Relaxed structures: NaInClI

In NaInClI at 2 GPa, every In atom was replaced by K, Cu or Ag. Each began in the structure of NaInClI, and the atoms and the lattice relaxed at 2 GPa within its symmetry.

NaKClI (R3m), at 2 GPa, relaxed in PBE (VASP):
{"group": "R3m", "cell": {"a": 4.381, "c": 21.922}, "sites": [["Cl", "3a", 0, 0, 0.2419], ["I", "3a", 0, 0, 0.7591], ["K", "3a", 0, 0, 0.9895], ["Na", "3a", 0, 0, 0.5095]]}

NaCuClI (R3m), at 2 GPa, relaxed in PBE (VASP):
{"group": "R3m", "cell": {"a": 4.393, "c": 18.296}, "sites": [["Cl", "3a", 0, 0, 0.205], ["Cu", "3a", 0, 0, 0.0746], ["I", "3a", 0, 0, 0.7021], ["Na", "3a", 0, 0, 0.5183]]}

NaAgClI (R3m), at 2 GPa, relaxed in PBE (VASP):
{"group": "R3m", "cell": {"a": 4.251, "c": 19.662}, "sites": [["Ag", "3a", 0, 0, 0.0037], ["Cl", "3a", 0, 0, 0.7538], ["I", "3a", 0, 0, 0.2577], ["Na", "3a", 0, 0, 0.4848]]}
